Relaxed structures: LaNiP

In LaNiP, one P atom in 12 was replaced by O or Se. All runs used one cell of 36 atoms, in which the atoms and the lattice relaxed.

LaNiP (P63/mmc), relaxed in BEEF-vdW (VASP):
{"group": "P6_3/mmc", "cell": {"a": 4.065, "c": 16.277}, "sites": [["La", "2a", 0, 0, 0], ["La", "2b", 0, 0, 0.25], ["Ni", "4f", "1/3", "2/3", 0.125], ["P", "4f", "1/3", "2/3", 0.6247]]}

LaNiP (P63/mmc), relaxed in HSE06 (our DFT code):
{"group": "P6_3/mmc", "cell": {"a": 4.054, "c": 15.991}, "sites": [["La", "2a", 0, 0, 0], ["La", "2b", 0, 0, 0.25], ["Ni", "4f", "1/3", "2/3", 0.1258], ["P", "4f", "1/3", "2/3", 0.6241]]}

O substituting for P in LaNiP (P63/mmc), 1 in 12, relaxed in r2SCAN (our DFT code):
{"group": "P31m", "cell": {"a": 6.949, "c": 16.594}, "sites": [["La", "3c", 0, 0.6643, 0.9994], ["La", "3c", 0, 0.6672, 0.4948], ["La", "3c", 0, 0.6676, 0.2479], ["La", "3c", 0, 0.69, 0.7484], ["Ni", "1a", 0, 0, 0.1232], ["Ni", "1a", 0, 0, 0.3801], ["Ni", "2b", "1/3", "2/3", 0.1229], ["Ni", "2b", "1/3", "2/3", 0.3762], ["Ni", "3c", 0, 0.3328, 0.8741], ["Ni", "3c", 0, 0.3805, 0.6161], ["O", "1a", 0, 0, 0.689], ["P", "1a", 0, 0, 0.885], ["P", "2b", "1/3", "2/3", 0.6259], ["P", "2b", "1/3", "2/3", 0.8731], ["P", "3c", 0, 0.3331, 0.1241], ["P", "3c", 0, 0.3346, 0.3707]]}

O substituting for P in LaNiP (P63/mmc), 1 in 12, relaxed in PBEsol (our DFT code):
{"group": "P31m", "cell": {"a": 6.862, "c": 16.251}, "sites": [["La", "3c", 0, 0.6645, 0.9983], ["La", "3c", 0, 0.6674, 0.2493], ["La", "3c", 0, 0.6686, 0.499], ["La", "3c", 0, 0.6876, 0.7457], ["Ni", "1a", 0, 0, 0.1217], ["Ni", "1a", 0, 0, 0.3817], ["Ni", "2b", "1/3", "2/3", 0.1221], ["Ni", "2b", "1/3", "2/3", 0.3797], ["Ni", "3c", 0, 0.3339, 0.8726], ["Ni", "3c", 0, 0.3582, 0.621], ["O", "1a", 0, 0, 0.6683], ["P", "1a", 0, 0, 0.8802], ["P", "2b", "1/3", "2/3", 0.6253], ["P", "2b", "1/3", "2/3", 0.8706], ["P", "3c", 0, 0.333, 0.125], ["P", "3c", 0, 0.3348, 0.3732]]}

O substituting for P in LaNiP (P63/mmc), 1 in 12, relaxed in BEEF-vdW (VASP):
{"group": "P31m", "cell": {"a": 7.031, "c": 16.4}, "sites": [["La", "3c", 0, 0.6644, 0.9994], ["La", "3c", 0, 0.6658, 0.4946], ["La", "3c", 0, 0.6675, 0.2477], ["La", "3c", 0, 0.6893, 0.7488], ["Ni", "1a", 0, 0, 0.124], ["Ni", "1a", 0, 0, 0.3787], ["Ni", "2b", "1/3", "2/3", 0.1241], ["Ni", "2b", "1/3", "2/3", 0.3752], ["Ni", "3c", 0, 0.3335, 0.8731], ["Ni", "3c", 0, 0.3736, 0.6183], ["O", "1a", 0, 0, 0.6867], ["P", "1a", 0, 0, 0.8861], ["P", "2b", "1/3", "2/3", 0.6246], ["P", "2b", "1/3", "2/3", 0.8736], ["P", "3c", 0, 0.333, 0.1234], ["P", "3c", 0, 0.3343, 0.3711]]}

O substituting for P in LaNiP (P63/mmc), 1 in 12, relaxed in r2SCAN+rVV10 (our DFT code):
{"group": "P31m", "cell": {"a": 6.917, "c": 16.474}, "sites": [["La", "3c", 0, 0.6644, 0.9988], ["La", "3c", 0, 0.6676, 0.2485], ["La", "3c", 0, 0.6685, 0.497], ["La", "3c", 0, 0.6896, 0.747], ["Ni", "1a", 0, 0, 0.1228], ["Ni", "1a", 0, 0, 0.3812], ["Ni", "2b", "1/3", "2/3", 0.1227], ["Ni", "2b", "1/3", "2/3", 0.3777], ["Ni", "3c", 0, 0.3334, 0.8733], ["Ni", "3c", 0, 0.3716, 0.6184], ["O", "1a", 0, 0, 0.6793], ["P", "1a", 0, 0, 0.8826], ["P", "2b", "1/3", "2/3", 0.6257], ["P", "2b", "1/3", "2/3", 0.8719], ["P", "3c", 0, 0.3331, 0.1243], ["P", "3c", 0, 0.3349, 0.372]]}

O substituting for P in LaNiP (P63/mmc), 1 in 12, relaxed in HSE06 (our DFT code):
{"group": "P31m", "cell": {"a": 7.007, "c": 16.192}, "sites": [["La", "3c", 0, 0.6643, 0.9993], ["La", "3c", 0, 0.6645, 0.4927], ["La", "3c", 0, 0.6675, 0.2465], ["La", "3c", 0, 0.6915, 0.7503], ["Ni", "1a", 0, 0, 0.1247], ["Ni", "1a", 0, 0, 0.378], ["Ni", "2b", "1/3", "2/3", 0.1247], ["Ni", "2b", "1/3", "2/3", 0.3737], ["Ni", "3c", 0, 0.3326, 0.8733], ["Ni", "3c", 0, 0.3808, 0.6199], ["O", "1a", 0, 0, 0.6908], ["P", "1a", 0, 0, 0.8883], ["P", "2b", "1/3", "2/3", 0.6225], ["P", "2b", "1/3", "2/3", 0.874], ["P", "3c", 0, 0.3328, 0.1228], ["P", "3c", 0, 0.3341, 0.3713]]}

Se substituting for P in LaNiP (P63/mmc), 1 in 12, relaxed in r2SCAN (our DFT code):
{"group": "P31m", "cell": {"a": 6.964, "c": 16.53}, "sites": [["La", "3c", 0, 0.6619, 0.7528], ["La", "3c", 0, 0.6634, 0.4976], ["La", "3c", 0, 0.6668, 0.0005], ["La", "3c", 0, 0.6669, 0.2493], ["Ni", "1a", 0, 0, 0.1234], ["Ni", "1a", 0, 0, 0.3779], ["Ni", "2b", "1/3", "2/3", 0.1234], ["Ni", "2b", "1/3", "2/3", 0.3764], ["Ni", "3c", 0, 0.3329, 0.8766], ["Ni", "3c", 0, 0.3508, 0.6233], ["P", "1a", 0, 0, 0.8735], ["P", "2b", "1/3", "2/3", 0.6259], ["P", "2b", "1/3", "2/3", 0.8756], ["P", "3c", 0, 0.3329, 0.3733], ["P", "3c", 0, 0.3334, 0.1253], ["Se", "1a", 0, 0, 0.6265]]}

Se substituting for P in LaNiP (P63/mmc), 1 in 12, relaxed in PBEsol (our DFT code):
{"group": "P31m", "cell": {"a": 6.893, "c": 16.303}, "sites": [["La", "3c", 0, 0.6618, 0.7525], ["La", "3c", 0, 0.6636, 0.4979], ["La", "3c", 0, 0.6669, 0.0005], ["La", "3c", 0, 0.6669, 0.2493], ["Ni", "1a", 0, 0, 0.1227], ["Ni", "1a", 0, 0, 0.3785], ["Ni", "2b", "1/3", "2/3", 0.1226], ["Ni", "2b", "1/3", "2/3", 0.3771], ["Ni", "3c", 0, 0.3328, 0.8777], ["Ni", "3c", 0, 0.3479, 0.6224], ["P", "1a", 0, 0, 0.8726], ["P", "2b", "1/3", "2/3", 0.6264], ["P", "2b", "1/3", "2/3", 0.8751], ["P", "3c", 0, 0.3329, 0.373], ["P", "3c", 0, 0.3335, 0.1257], ["Se", "1a", 0, 0, 0.6269]]}

Se substituting for P in LaNiP (P63/mmc), 1 in 12, relaxed in BEEF-vdW (VASP):
{"group": "P31m", "cell": {"a": 7.06, "c": 16.309}, "sites": [["La", "3c", 0, 0.6612, 0.7531], ["La", "3c", 0, 0.6625, 0.4971], ["La", "3c", 0, 0.6668, 0.2493], ["La", "3c", 0, 0.6669, 0.0007], ["Ni", "1a", 0, 0, 0.1249], ["Ni", "1a", 0, 0, 0.376], ["Ni", "2b", "1/3", "2/3", 0.1249], ["Ni", "2b", "1/3", "2/3", 0.3745], ["Ni", "3c", 0, 0.3328, 0.8755], ["Ni", "3c", 0, 0.3513, 0.6248], ["P", "1a", 0, 0, 0.8741], ["P", "2b", "1/3", "2/3", 0.625], ["P", "2b", "1/3", "2/3", 0.8766], ["P", "3c", 0, 0.3327, 0.374], ["P", "3c", 0, 0.3334, 0.1245], ["Se", "1a", 0, 0, 0.6258]]}

Se substituting for P in LaNiP (P63/mmc), 1 in 12, relaxed in r2SCAN+rVV10 (our DFT code):
{"group": "P31m", "cell": {"a": 6.941, "c": 16.463}, "sites": [["La", "3c", 0, 0.662, 0.7526], ["La", "3c", 0, 0.6636, 0.4977], ["La", "3c", 0, 0.6669, 0.0005], ["La", "3c", 0, 0.6669, 0.2493], ["Ni", "1a", 0, 0, 0.1233], ["Ni", "1a", 0, 0, 0.3781], ["Ni", "2b", "1/3", "2/3", 0.1232], ["Ni", "2b", "1/3", "2/3", 0.3765], ["Ni", "3c", 0, 0.3329, 0.8768], ["Ni", "3c", 0, 0.3498, 0.6231], ["P", "1a", 0, 0, 0.8733], ["P", "2b", "1/3", "2/3", 0.626], ["P", "2b", "1/3", "2/3", 0.8756], ["P", "3c", 0, 0.3329, 0.3733], ["P", "3c", 0, 0.3334, 0.1253], ["Se", "1a", 0, 0, 0.6265]]}

Se substituting for P in LaNiP (P63/mmc), 1 in 12, relaxed in HSE06 (our DFT code):
{"group": "P31m", "cell": {"a": 7.024, "c": 16.091}, "sites": [["La", "3c", 0, 0.6612, 0.7532], ["La", "3c", 0, 0.6623, 0.4969], ["La", "3c", 0, 0.6667, 0.249], ["La", "3c", 0, 0.6669, 0.001], ["Ni", "1a", 0, 0, 0.1255], ["Ni", "1a", 0, 0, 0.3754], ["Ni", "2b", "1/3", "2/3", 0.1255], ["Ni", "2b", "1/3", "2/3", 0.3741], ["Ni", "3c", 0, 0.333, 0.8748], ["Ni", "3c", 0, 0.3482, 0.6254], ["P", "1a", 0, 0, 0.8743], ["P", "2b", "1/3", "2/3", 0.6248], ["P", "2b", "1/3", "2/3", 0.8769], ["P", "3c", 0, 0.3325, 0.3745], ["P", "3c", 0, 0.3334, 0.1241], ["Se", "1a", 0, 0, 0.6254]]}
